Monoclinic K2Li4Ac2BiSb3 from first principles

This crystal was derived from RbLi2AcBi2 (P-3m1) by replacing 75% of the Bi by Sb in an ordered pattern, then replacing Rb by K.

HSE06: hybrid DFT (our DFT code), gave the structure
r2SCAN: meta-GGA DFT (our DFT code), relaxed for itself
PET-MAD-S 1.6: machine-learned potential, relaxed for itself

Computing times, on virtual CPUs of a shared Intel Xeon server
Method | k-points | One run
HSE06 (our DFT code) | 5×5×5 | 15 min on 12 CPUs
r2SCAN (our DFT code) | 5×5×5 | 2.7 min on 8 CPUs
PET-MAD-S 1.6 | n/a | under 1 s on 1 CPU
One run is the wall time to compute the 12-atom cell from scratch, at fixed geometry with those k-points, plus any analysis of its bands, orbitals and charges, which differs between methods.

Spin-orbit coupling is left out of the properties listed below, though the crystal holds Ac, Bi and Sb.

Property | HSE06 | r2SCAN | PET-MAD-S 1.6
Band gap (eV) | 1.13 | 1.01 | n/a
Formation energy (eV/atom) | −0.921 | −0.956 | −0.918
Volume per atom (Å³) | 30.79 | 30.92 | 30.82
Bulk modulus (GPa) | n/a | n/a | 22
Harmonic-mean hole mass (m_e) | n/a | 0.29 | n/a

In HSE06 the gap is direct. SOGGA typically makes a semiconductor's gap 1.2 eV too narrow. SOGGA in the program VASP disagrees on the band gap, giving 0.62 eV.

At 0 K, PET-MAD-S 1.6 finds no imaginary vibration at the zone centre.

The crystal is monoclinic (Cm). Its primitive cell in fractional coordinates:
a, b, c = 4.83, 8.361, 10.347 Å; α, β, γ = 113.83°, 103.5°, 90°
Li 0.6233 0.9524 0.2465
Li 0.1226 0.4602 0.2452
Li 0.3786 0.0451 0.7572
Li 0.8759 0.5428 0.7519
K 0.9995 0.9967 0.9991
K 0.4994 0.502 0.9987
Sb 0.8604 0.1937 0.7208
Sb 0.36 0.6932 0.7201
Sb 0.1409 0.8078 0.2818
Bi 0.6376 0.3043 0.2753
Ac 0.2508 0.2494 0.5017
Ac 0.7509 0.7524 0.5019